Relaxed structures: NaMgF3

In NaMgF3, a fraction x of the Na atoms was replaced by Li. Every composition used one cell of 10 atoms with 2 of these sites, and the atoms and the lattice relaxed.

NaMgF3 (Cmcm), relaxed in PBEsol (VASP):
{"group": "Cmcm", "cell": {"a": 2.998, "b": 10.037, "c": 7.343}, "sites": [["F", "4c", 0, 0.0715, 0.25], ["F", "8f", 0, 0.3735, 0.0574], ["Mg", "4a", 0, 0, 0], ["Na", "4c", 0, 0.2564, 0.75]]}

NaMgF3 (Cmcm), relaxed in r2SCAN (GPAW):
{"group": "Cmcm", "cell": {"a": 2.989, "b": 10.022, "c": 7.332}, "sites": [["F", "4c", 0, 0.0716, 0.25], ["F", "8f", 0, 0.373, 0.0578], ["Mg", "4a", 0, 0, 0], ["Na", "4c", 0, 0.2558, 0.75]]}

NaLiMg2F6 (Amm2), unstable to distortion according to a learned potential, relaxed in r2SCAN (GPAW):
{"group": "Amm2", "cell": {"a": 7.29, "b": 2.953, "c": 9.689}, "sites": [["F", "2a", 0, 0, 0.0714], ["F", "2b", 0.5, 0, 0.9094], ["F", "4c", 0.1939, 0, 0.3709], ["F", "4c", 0.3177, 0, 0.6299], ["Li", "2b", 0.5, 0, 0.2685], ["Mg", "4c", 0.2542, 0, 0.0009], ["Na", "2a", 0, 0, 0.7473]]}

LiMgF3 (Cmcm), unstable to distortion according to a learned potential, relaxed in PBEsol (VASP):
{"group": "Cmcm", "cell": {"a": 2.887, "b": 9.346, "c": 7.232}, "sites": [["F", "4c", 0, 0.0943, 0.25], ["F", "8f", 0, 0.3678, 0.0706], ["Li", "4c", 0, 0.2605, 0.75], ["Mg", "4a", 0, 0, 0]]}
